Relaxed structures: SrYAuSe3

The outermost plane of Se on both faces of a (010) film of SrYAuSe3 was replaced by S or Te. The film has 24 atoms in its cell. They relaxed, at the in-plane lattice that an earlier step gave it.

A (010) film of SrYAuSe3, about 8 Å thick (on the ordered crystal's own axes), relaxed in PBEsol:
24
Lattice="9.2806 0.0003 0 -2.0184 7.9244 0 0 0 19.1236" pbc="T T F"
Se -1.177 6.932 6.02
Se 8.426 3.109 6.112
Se 3.666 2.355 6.82
Sr 5.399 6.448 7.019
Au 2.187 7.912 7.129
Se 2.604 5.537 7.466
Y 6.341 2.356 7.568
Sr 0.941 1.349 7.736
Y -0.257 5.221 7.827
Se 6.513 4.571 9.116
Se 7.493 0.596 9.201
Au 3.88 2.467 9.311
Au 3.382 5.457 9.812
Se -0.231 7.329 9.923
Se 0.749 3.354 10.008
Y 7.519 2.704 11.297
Sr 6.322 6.576 11.387
Y 0.921 5.568 11.555
Se 4.659 2.388 11.658
Au 5.075 0.012 11.995
Sr 1.863 1.477 12.104
Se 3.596 5.57 12.303
Se -1.164 4.816 13.012
Se 8.439 0.993 13.104

A (010) film of SrYAuSe3, about 8 Å thick (on the ordered crystal's own axes), relaxed in r2SCAN:
24
Lattice="9.2806 0.0003 0 -2.0184 7.9244 0 0 0 19.1236" pbc="T T F"
Se 8.47 3.106 6.047
Se -1.125 6.949 5.962
Se 3.695 2.346 6.761
Sr 5.422 6.448 6.915
Au 2.223 7.9 7.042
Y 6.373 2.367 7.51
Se 2.632 5.532 7.466
Sr 0.967 1.351 7.735
Y -0.231 5.229 7.796
Se 6.529 4.584 9.07
Se 7.484 0.588 9.164
Au 3.91 2.422 9.276
Au 3.352 5.502 9.847
Se -0.222 7.336 9.959
Se 0.733 3.341 10.053
Y 7.493 2.696 11.328
Sr 6.296 6.573 11.389
Y 0.889 5.557 11.613
Se 4.631 2.393 11.657
Au 5.039 0.025 12.082
Sr 1.84 1.477 12.209
Se 3.568 5.579 12.362
Se -1.208 4.819 13.077
Se 8.387 0.976 13.161

A (010) film of SrYAuSe3, about 8 Å thick (on the ordered crystal's own axes), with S for the outermost Se, relaxed in PBEsol:
24
Lattice="9.2806 0.0003 0 -2.0184 7.9244 0 0 0 20.0832" pbc="T T F"
S -1.304 6.898 6.68
S 8.458 3.128 6.775
Se 3.713 2.355 7.305
Sr 5.382 6.432 7.545
Au 2.242 7.922 7.635
Se 2.58 5.533 7.938
Y 6.402 2.389 8.053
Sr 0.947 1.331 8.164
Y -0.289 5.228 8.284
Se 6.511 4.578 9.627
Se 7.494 0.596 9.682
Au 3.917 2.479 9.793
Au 3.346 5.446 10.29
Se -0.232 7.329 10.401
Se 0.752 3.346 10.456
Y 7.551 2.696 11.799
Sr 6.315 6.594 11.919
Y 0.86 5.536 12.03
Se 4.682 2.392 12.145
Au 5.021 0.003 12.449
Sr 1.88 1.492 12.538
Se 3.549 5.57 12.778
S -1.196 4.796 13.308
S 8.567 1.027 13.403

A (010) film of SrYAuSe3, about 8 Å thick (on the ordered crystal's own axes), with S for the outermost Se, relaxed in r2SCAN:
24
Lattice="9.2806 0.0003 0 -2.0184 7.9244 0 0 0 20.0832" pbc="T T F"
S -1.238 6.914 6.62
S -0.785 3.131 6.711
Se 3.737 2.345 7.245
Sr 5.413 6.433 7.439
Au 2.264 7.905 7.544
Se 2.612 5.527 7.939
Y 6.428 2.396 7.995
Sr 0.973 1.338 8.165
Y -0.259 5.236 8.259
Se 7.484 0.585 9.643
Se 6.523 4.59 9.58
Au 3.939 2.431 9.759
Au 3.323 5.494 10.324
Se -0.222 7.339 10.44
Se 0.739 3.335 10.503
Y 7.521 2.688 11.824
Sr 6.289 6.587 11.918
Se 4.65 2.398 12.144
Y 0.834 5.528 12.088
Au 4.998 0.02 12.539
Sr 1.85 1.492 12.645
Se 3.525 5.579 12.838
S 8.048 4.794 13.373
S 8.501 1.01 13.463

A (010) film of SrYAuSe3, about 8 Å thick (on the ordered crystal's own axes), with Te for the outermost Se, relaxed in PBEsol:
24
Lattice="9.2806 0.0003 0 -2.0184 7.9244 0 0 0 20.0832" pbc="T T F"
Te -0.859 7.002 6.208
Te 8.271 3.054 6.3
Se 3.519 2.422 7.31
Sr 5.447 6.456 7.404
Au 4.009 0.016 7.535
Se 2.636 5.612 7.96
Y 6.165 2.268 8.08
Sr 0.868 1.373 8.293
Y -0.2 5.204 8.36
Se 6.513 4.552 9.555
Se 7.476 0.575 9.69
Au 3.757 2.442 9.81
Au 3.506 5.482 10.273
Se -0.214 7.349 10.394
Se 0.749 3.373 10.528
Y 7.462 2.72 11.723
Sr 6.394 6.551 11.79
Y 1.097 5.657 12.003
Se 4.626 2.313 12.123
Au 3.253 7.909 12.548
Sr 1.815 1.469 12.679
Se 3.743 5.502 12.773
Te -1.009 4.871 13.783
Te 8.122 0.923 13.876

A (010) film of SrYAuSe3, about 8 Å thick (on the ordered crystal's own axes), with Te for the outermost Se, relaxed in r2SCAN:
24
Lattice="9.2806 0.0003 0 -2.0184 7.9244 0 0 0 20.0832" pbc="T T F"
Te -0.873 6.992 6.133
Te 8.344 3.012 6.215
Se 3.576 2.393 7.259
Sr 5.443 6.493 7.313
Au 2.098 7.923 7.47
Se 2.661 5.584 7.948
Y 6.227 2.306 8.022
Sr 0.914 1.357 8.28
Y -0.187 5.203 8.307
Se 6.535 4.583 9.513
Se 7.473 0.592 9.669
Au 3.818 2.411 9.778
Au 3.444 5.514 10.305
Se -0.211 7.333 10.414
Se 0.727 3.342 10.57
Y 7.449 2.721 11.776
Sr 6.348 6.568 11.803
Se 4.601 2.341 12.135
Y 1.035 5.619 12.061
Au 5.165 0.002 12.613
Sr 1.819 1.432 12.77
Se 3.687 5.532 12.824
Te -1.082 4.913 13.868
Te 8.135 0.933 13.951
